Crystal record: Ag4SiGeO6 (Cm)

Ag4SiGeO6 was derived from Ag2GeS3 (Imm2) by replacing 50% of the Ge by Si in an ordered pattern, then replacing S by O.

Method
We optimised the atoms and lattice with plane-wave r2SCAN in our DFT code, keeping the symmetry. We then ran the hybrid HSE06 (VASP) on the result. For comparison we relaxed it with PBEsol (our DFT code).

Computing times, on virtual CPUs of a shared AMD EPYC server
Method | k-points | One run
r2SCAN (our DFT code) | 7×7×6 | 3.1 min on 1 CPU
PBEsol (our DFT code) | 7×7×6 | 2.1 min on 1 CPU
SCAN+rVV10 (VASP) | 7×7×6 | not given
revTPSS (VASP) | 7×7×6 | not given
HSE06 (VASP) | 4×4×4 | not given
One run is the wall time to compute the 12-atom cell from scratch, at fixed geometry with those k-points, plus any analysis of its bands, orbitals and charges, which differs between methods.

The cell's proportions changed by 24% as it relaxed. The density of states is a broadened average over interpolated bands, and can be 20% or more from the value at the Fermi level itself.

Properties
Property | Method and value
Band gap (eV) | r2SCAN gives 0.12, HSE06 gives 1.15, PBEsol gives 0.00
Formation energy (eV/atom) | r2SCAN gives −1.172, PBEsol gives −1.032
Volume per atom (Å³) | r2SCAN gives 13.72, PBEsol gives 13.47
Density of states within 0.4 eV of E_F (states/eV per atom) | PBEsol gives 0.27
Highest phonon at Γ (cm⁻¹) | r2SCAN gives 960, PBEsol gives 924

Stability
At 0 K, r2SCAN finds it unstable, with imaginary vibration at the zone centre (down to 28i cm⁻¹).

Structure
{"space_group": "Cm (No. 8)", "abc_angstrom": [6.48, 9.682, 5.874], "angles": [90, 116.68, 90], "sites": [["O", "2a", 0.8599, 0, 0.1714], ["O", "2a", 0.8594, 0, 0.6956], ["O", "4b", 0.1794, 0.1388, 0.091], ["O", "4b", 0.1915, 0.1507, 0.5983], ["Si", "2a", 0.0283, 0, 0.0167], ["Ge", "2a", 0.0337, 0, 0.5202], ["Ag", "4b", 0.4996, 0.147, 0.4899], ["Ag", "4b", 0.0051, 0.349, 0.002]]}